Relaxed structures: In3Al5P8

In In3Al5P8, every P atom was replaced by N, As or Sb. Each began in the structure of In3Al5P8, and the atoms and the lattice relaxed within its symmetry.

In3Al5N8 (Cm), relaxed in PBEsol:
{"group": "Cm", "cell": {"a": 21.324, "b": 3.243, "c": 5.655, "beta": 94.96}, "sites": [["Al", "2a", 0.0027, 0.5, 0.4944], ["Al", "2a", 0.1275, 0, 0.3756], ["Al", "2a", 0.2486, 0.5, 0.2489], ["Al", "2a", 0.2522, 0, 0.7506], ["Al", "2a", 0.3685, 0, 0.1268], ["In", "2a", 0.1273, 0.5, 0.8651], ["In", "2a", 0.3766, 0.5, 0.6158], ["In", "2a", 0.4969, 0.5, 0.0134], ["N", "2a", 0.0932, 0.5, 0.4974], ["N", "2a", 0.0964, 0, 0.0597], ["N", "2a", 0.2194, 0, 0.4098], ["N", "2a", 0.2274, 0.5, 0.9062], ["N", "2a", 0.3374, 0.5, 0.2566], ["N", "2a", 0.3406, 0, 0.802], ["N", "2a", 0.4573, 0, 0.1909], ["N", "2a", 0.478, 0.5, 0.6368]]}

In3Al5As8 (Cm), relaxed in PBEsol:
{"group": "Cm", "cell": {"a": 26.982, "b": 4.12, "c": 7.127, "beta": 95.02}, "sites": [["Al", "2a", 0.1291, 0.5, 0.8727], ["Al", "2a", 0.2488, 0.5, 0.2501], ["Al", "2a", 0.2515, 0, 0.7496], ["Al", "2a", 0.3728, 0.5, 0.622], ["Al", "2a", 0.4984, 0, 0.5046], ["As", "2a", 0.0262, 0, 0.3557], ["As", "2a", 0.0378, 0.5, 0.8278], ["As", "2a", 0.1576, 0.5, 0.2081], ["As", "2a", 0.1602, 0, 0.7316], ["As", "2a", 0.2765, 0, 0.0942], ["As", "2a", 0.2805, 0.5, 0.5912], ["As", "2a", 0.4047, 0.5, 0.9523], ["As", "2a", 0.4064, 0, 0.4881], ["In", "2a", 0.0017, 0, 0.9927], ["In", "2a", 0.1237, 0, 0.3791], ["In", "2a", 0.374, 0, 0.1303]]}

In3Al5As8 (Cm), held on the lattice of In3Al5P8, relaxed in PBEsol:
{"group": "Cm", "cell": {"a": 26.033, "b": 3.974, "c": 6.876, "beta": 95.03}, "sites": [["Al", "2a", 0.0017, 0.5, 0.4992], ["Al", "2a", 0.1283, 0, 0.3774], ["Al", "2a", 0.2472, 0.5, 0.2505], ["Al", "2a", 0.2516, 0, 0.7507], ["Al", "2a", 0.3695, 0, 0.1253], ["As", "2a", 0.0933, 0.5, 0.504], ["As", "2a", 0.0957, 0, 0.0468], ["As", "2a", 0.2201, 0, 0.4111], ["As", "2a", 0.2234, 0.5, 0.9052], ["As", "2a", 0.3387, 0.5, 0.2662], ["As", "2a", 0.343, 0, 0.7882], ["As", "2a", 0.4605, 0, 0.1787], ["As", "2a", 0.4756, 0.5, 0.6513], ["In", "2a", 0.1254, 0.5, 0.8623], ["In", "2a", 0.3778, 0.5, 0.6166], ["In", "2a", 0.4983, 0.5, 0.0165]]}
